Crystal record: Hf2SiGe3 (C222)

This crystal was derived from Ti2SiGe3 (C222; itself made from TiGe2 by substitution) by replacing Ti by Hf.

GPAW relaxed the cell in PBEsol, with GPAW's PBE PAW data sets, plane waves to 550 eV, Gaussian smearing of 0.1 eV. A copy was also relaxed with the machine-learned potential PET-OMAD-S.

Computing times, on virtual CPUs of a shared server
Method | k-points | One run
PBEsol (GPAW) | 8×8×4 | 2.6 min on 8 CPUs
PET-OMAD-S | n/a | under 1 s on 1 CPU
One run is the wall time to compute the 12-atom cell from scratch, at fixed geometry with those k-points, plus any analysis of its bands, orbitals and charges, which differs between methods.

The density of states is a broadened average over interpolated bands, and can be 20% or more from the value at the Fermi level itself.

The crystal is orthorhombic, C222 (No. 21), with a = 5.133 Å, b = 8.757 Å, c = 9.032 Å. Its sites are Si 4g (0, 0.160, 0); Hf 2b (0, 1/2, 0), 4k (1/4, 1/4, 0.247), 2d (0, 0, 1/2); Ge 4h (0, 0.339, 1/2), 8l (0.245, 0.089, 0.753).

Property | Method and value
Formation energy (eV/atom) | PBEsol gives −0.557, PET-OMAD-S gives −0.551
Volume per atom (Å³) | PBEsol gives 16.92, PET-OMAD-S gives 16.90
Bulk modulus (GPa) | PET-OMAD-S gives 122
Density of states within 0.4 eV of E_F (states/eV per atom) | PBEsol gives 0.32

It has no band gap in PBEsol, and the states at the Fermi level are mainly Hf d.

At 0 K, PET-OMAD-S finds no imaginary vibration in a supercell of 48 atoms.